Relaxed structures: Ti4GaC2S

In Ti4GaC2S, every C atom was replaced by B, N or O. Each began in the structure of Ti4GaC2S, and the atoms and the lattice relaxed within its symmetry.

Ti4GaC2S (P-6m2), relaxed in AM05 (VASP):
{"group": "P-6m2", "cell": {"a": 3.101, "c": 12.207}, "sites": [["C", "2h", "1/3", "2/3", 0.2674], ["Ga", "1e", "2/3", "1/3", 0], ["S", "1b", 0, 0, 0.5], ["Ti", "2g", 0, 0, 0.1776], ["Ti", "2i", "2/3", "1/3", 0.362]]}

Ti4GaC2S (P-6m2), relaxed in r2SCAN+rVV10 (our DFT code):
{"group": "P-6m2", "cell": {"a": 3.128, "c": 12.24}, "sites": [["C", "2h", "1/3", "2/3", 0.2669], ["Ga", "1e", "2/3", "1/3", 0], ["S", "1b", 0, 0, 0.5], ["Ti", "2g", 0, 0, 0.1765], ["Ti", "2i", "2/3", "1/3", 0.3611]]}

Ti4GaC2S (P-6m2), relaxed in TM (VASP):
{"group": "P-6m2", "cell": {"a": 3.122, "c": 12.263}, "sites": [["C", "2h", "1/3", "2/3", 0.2669], ["Ga", "1e", "2/3", "1/3", 0], ["S", "1b", 0, 0, 0.5], ["Ti", "2g", 0, 0, 0.1764], ["Ti", "2i", "2/3", "1/3", 0.3615]]}

Ti4GaC2S (P-6m2), relaxed in LDA (CP2K):
{"group": "P-6m2", "cell": {"a": 3.081, "c": 12.059}, "sites": [["C", "2h", "1/3", "2/3", 0.2666], ["Ga", "1e", "2/3", "1/3", 0], ["S", "1b", 0, 0, 0.5], ["Ti", "2g", 0, 0, 0.1762], ["Ti", "2i", "2/3", "1/3", 0.3618]]}

Ti4GaB2S (P-6m2), relaxed in PBEsol (our DFT code):
{"group": "P-6m2", "cell": {"a": 3.196, "c": 12.328}, "sites": [["B", "2h", "1/3", "2/3", 0.2682], ["Ga", "1e", "2/3", "1/3", 0], ["S", "1b", 0, 0, 0.5], ["Ti", "2g", 0, 0, 0.1714], ["Ti", "2i", "2/3", "1/3", 0.3672]]}

Ti4GaB2S (P-6m2), relaxed in AM05 (VASP):
{"group": "P-6m2", "cell": {"a": 3.191, "c": 12.342}, "sites": [["B", "2h", "1/3", "2/3", 0.2685], ["Ga", "1e", "2/3", "1/3", 0], ["S", "1b", 0, 0, 0.5], ["Ti", "2g", 0, 0, 0.1716], ["Ti", "2i", "2/3", "1/3", 0.3673]]}

Ti4GaB2S (P-6m2), relaxed in r2SCAN+rVV10 (our DFT code):
{"group": "P-6m2", "cell": {"a": 3.223, "c": 12.373}, "sites": [["B", "2h", "1/3", "2/3", 0.2677], ["Ga", "1e", "2/3", "1/3", 0], ["S", "1b", 0, 0, 0.5], ["Ti", "2g", 0, 0, 0.1709], ["Ti", "2i", "2/3", "1/3", 0.3658]]}

Ti4GaB2S (P-6m2), relaxed in TM (VASP):
{"group": "P-6m2", "cell": {"a": 3.208, "c": 12.386}, "sites": [["B", "2h", "1/3", "2/3", 0.2674], ["Ga", "1e", "2/3", "1/3", 0], ["S", "1b", 0, 0, 0.5], ["Ti", "2g", 0, 0, 0.1704], ["Ti", "2i", "2/3", "1/3", 0.3658]]}

Ti4GaB2S (P-6m2), relaxed in HSE06 (our DFT code):
{"group": "P-6m2", "cell": {"a": 3.211, "c": 12.417}, "sites": [["B", "2h", "1/3", "2/3", 0.2694], ["Ga", "1e", "2/3", "1/3", 0], ["S", "1b", 0, 0, 0.5], ["Ti", "2g", 0, 0, 0.1738], ["Ti", "2i", "2/3", "1/3", 0.3663]]}

Ti4GaN2S (P-6m2), relaxed in PBEsol (our DFT code):
{"group": "P-6m2", "cell": {"a": 3.064, "c": 12.05}, "sites": [["Ga", "1e", "2/3", "1/3", 0], ["N", "2h", "1/3", "2/3", 0.2651], ["S", "1b", 0, 0, 0.5], ["Ti", "2g", 0, 0, 0.1773], ["Ti", "2i", "2/3", "1/3", 0.3604]]}

Ti4GaN2S (P-6m2), relaxed in AM05 (VASP):
{"group": "P-6m2", "cell": {"a": 3.06, "c": 12.062}, "sites": [["Ga", "1e", "2/3", "1/3", 0], ["N", "2h", "1/3", "2/3", 0.2653], ["S", "1b", 0, 0, 0.5], ["Ti", "2g", 0, 0, 0.1774], ["Ti", "2i", "2/3", "1/3", 0.3605]]}

Ti4GaN2S (P-6m2), relaxed in r2SCAN+rVV10 (our DFT code):
{"group": "P-6m2", "cell": {"a": 3.086, "c": 12.081}, "sites": [["Ga", "1e", "2/3", "1/3", 0], ["N", "2h", "1/3", "2/3", 0.265], ["S", "1b", 0, 0, 0.5], ["Ti", "2g", 0, 0, 0.1764], ["Ti", "2i", "2/3", "1/3", 0.3599]]}

Ti4GaN2S (P-6m2), relaxed in TM (VASP):
{"group": "P-6m2", "cell": {"a": 3.081, "c": 12.131}, "sites": [["Ga", "1e", "2/3", "1/3", 0], ["N", "2h", "1/3", "2/3", 0.2646], ["S", "1b", 0, 0, 0.5], ["Ti", "2g", 0, 0, 0.1755], ["Ti", "2i", "2/3", "1/3", 0.36]]}

Ti4GaN2S (P-6m2), relaxed in HSE06 (our DFT code):
{"group": "P-6m2", "cell": {"a": 3.074, "c": 12.088}, "sites": [["Ga", "1e", "2/3", "1/3", 0], ["N", "2h", "1/3", "2/3", 0.2657], ["S", "1b", 0, 0, 0.5], ["Ti", "2g", 0, 0, 0.1791], ["Ti", "2i", "2/3", "1/3", 0.3605]]}

Ti4GaO2S (P-6m2), relaxed in PBEsol (our DFT code):
{"group": "P-6m2", "cell": {"a": 2.97, "c": 12.687}, "sites": [["Ga", "1e", "2/3", "1/3", 0], ["O", "2h", "1/3", "2/3", 0.2647], ["S", "1b", 0, 0, 0.5], ["Ti", "2g", 0, 0, 0.1665], ["Ti", "2i", "2/3", "1/3", 0.3677]]}

Ti4GaO2S (P-6m2), relaxed in AM05 (VASP):
{"group": "P-6m2", "cell": {"a": 2.963, "c": 12.734}, "sites": [["Ga", "1e", "2/3", "1/3", 0], ["O", "2h", "1/3", "2/3", 0.2649], ["S", "1b", 0, 0, 0.5], ["Ti", "2g", 0, 0, 0.1663], ["Ti", "2i", "2/3", "1/3", 0.3681]]}

Ti4GaO2S (P-6m2), relaxed in r2SCAN+rVV10 (our DFT code):
{"group": "P-6m2", "cell": {"a": 2.977, "c": 12.826}, "sites": [["Ga", "1e", "2/3", "1/3", 0], ["O", "2h", "1/3", "2/3", 0.2655], ["S", "1b", 0, 0, 0.5], ["Ti", "2g", 0, 0, 0.1647], ["Ti", "2i", "2/3", "1/3", 0.369]]}

Ti4GaO2S (P-6m2), relaxed in TM (VASP):
{"group": "P-6m2", "cell": {"a": 2.975, "c": 12.928}, "sites": [["Ga", "1e", "2/3", "1/3", 0], ["O", "2h", "1/3", "2/3", 0.265], ["S", "1b", 0, 0, 0.5], ["Ti", "2g", 0, 0, 0.1639], ["Ti", "2i", "2/3", "1/3", 0.3689]]}

Ti4GaO2S (P-6m2), relaxed in HSE06 (our DFT code):
{"group": "P-6m2", "cell": {"a": 2.957, "c": 12.89}, "sites": [["Ga", "1e", "2/3", "1/3", 0], ["O", "2h", "1/3", "2/3", 0.2668], ["S", "1b", 0, 0, 0.5], ["Ti", "2g", 0, 0, 0.165], ["Ti", "2i", "2/3", "1/3", 0.3706]]}

Ti4GaO2S (P-6m2), relaxed in LDA (CP2K):
{"group": "P-6m2", "cell": {"a": 2.968, "c": 12.397}, "sites": [["Ga", "1e", "2/3", "1/3", 0], ["O", "2h", "1/3", "2/3", 0.2641], ["S", "1b", 0, 0, 0.5], ["Ti", "2g", 0, 0, 0.1677], ["Ti", "2i", "2/3", "1/3", 0.3661]]}

Ti4GaN2S (P-6m2), held on the lattice of Ti4GaC2S, relaxed in r2SCAN (our DFT code):
{"group": "P-6m2", "cell": {"a": 3.136, "c": 12.272}, "sites": [["Ga", "1e", "2/3", "1/3", 0], ["N", "2h", "1/3", "2/3", 0.2664], ["S", "1b", 0, 0, 0.5], ["Ti", "2g", 0, 0, 0.1792], ["Ti", "2i", "2/3", "1/3", 0.3598]]}

Ti4GaN2S (P-6m2), held on the lattice of Ti4GaC2S, relaxed in PBEsol (our DFT code):
{"group": "P-6m2", "cell": {"a": 3.105, "c": 12.201}, "sites": [["Ga", "1e", "2/3", "1/3", 0], ["N", "2h", "1/3", "2/3", 0.2663], ["S", "1b", 0, 0, 0.5], ["Ti", "2g", 0, 0, 0.1797], ["Ti", "2i", "2/3", "1/3", 0.3605]]}

Ti4GaN2S (P-6m2), held on the lattice of Ti4GaC2S, relaxed in AM05 (VASP):
{"group": "P-6m2", "cell": {"a": 3.101, "c": 12.207}, "sites": [["Ga", "1e", "2/3", "1/3", 0], ["N", "2h", "1/3", "2/3", 0.2665], ["S", "1b", 0, 0, 0.5], ["Ti", "2g", 0, 0, 0.1798], ["Ti", "2i", "2/3", "1/3", 0.3606]]}

Ti4GaN2S (P-6m2), held on the lattice of Ti4GaC2S, relaxed in r2SCAN+rVV10 (our DFT code):
{"group": "P-6m2", "cell": {"a": 3.128, "c": 12.24}, "sites": [["Ga", "1e", "2/3", "1/3", 0], ["N", "2h", "1/3", "2/3", 0.2662], ["S", "1b", 0, 0, 0.5], ["Ti", "2g", 0, 0, 0.1787], ["Ti", "2i", "2/3", "1/3", 0.3599]]}

Ti4GaN2S (P-6m2), held on the lattice of Ti4GaC2S, relaxed in TM (VASP):
{"group": "P-6m2", "cell": {"a": 3.122, "c": 12.258}, "sites": [["Ga", "1e", "2/3", "1/3", 0], ["N", "2h", "1/3", "2/3", 0.2655], ["S", "1b", 0, 0, 0.5], ["Ti", "2g", 0, 0, 0.1776], ["Ti", "2i", "2/3", "1/3", 0.3597]]}

Ti4GaN2S (P-6m2), held on the lattice of Ti4GaC2S, relaxed in HSE06 (our DFT code):
{"group": "P-6m2", "cell": {"a": 3.114, "c": 12.262}, "sites": [["Ga", "1e", "2/3", "1/3", 0], ["N", "2h", "1/3", "2/3", 0.2671], ["S", "1b", 0, 0, 0.5], ["Ti", "2g", 0, 0, 0.1819], ["Ti", "2i", "2/3", "1/3", 0.3605]]}
